Crystal record: ScIn2Te4 (R-3m)

ScIn2Te4 was derived from ScIn2Se4 (R-3m) by replacing Se by Te.

We optimised the atoms and lattice with plane-wave r2SCAN+D3(BJ) in VASP, keeping the symmetry. For comparison we relaxed it with rev-vdW-DF2 (VASP).

Computing times, on virtual CPUs of a shared Intel Xeon server
Method | k-points | One run
r2SCAN+D3(BJ) (VASP) | 10×10×10 | 5.1 min on 6 CPUs
rev-vdW-DF2 (VASP) | 10×10×10 | 3.1 min on 4 CPUs
MGGAC (VASP) | 10×10×10 | 4.2 min on 4 CPUs
One run is the wall time to compute the 7-atom cell from scratch, at fixed geometry with those k-points, plus any analysis of its bands, orbitals and charges, which differs between methods.

The density of states is a broadened average over interpolated bands, and can be 20% or more from the value at the Fermi level itself.

The crystal is trigonal (R-3m). Its primitive cell in JSON:
{"lattice_angstrom": [[2.1633, 3.7469, 0.0], [-2.1633, 3.7469, 0.0], [0.0, -2.498, 14.6852]], "species": ["Sc", "Te", "Te", "Te", "Te", "In", "In"], "fractional": [[0.0, 0.0, 0.0], [0.1306, 0.1306, 0.3919], [0.8694, 0.8694, 0.6081], [0.298, 0.298, 0.8941], [0.702, 0.702, 0.1059], [0.2336, 0.2336, 0.7007], [0.7664, 0.7664, 0.2993]]}

Formation energy (eV/atom): r2SCAN+D3(BJ) gives −0.723, rev-vdW-DF2 gives −0.562
Volume per atom (Å³): r2SCAN+D3(BJ) gives 34.01, rev-vdW-DF2 gives 34.20
Density of states at E_F (states/eV per atom): r2SCAN+D3(BJ) gives 0.49, rev-vdW-DF2 gives 0.46

It has no band gap in r2SCAN+D3(BJ), and the states at the Fermi level are mainly Sc d, Te p and In s.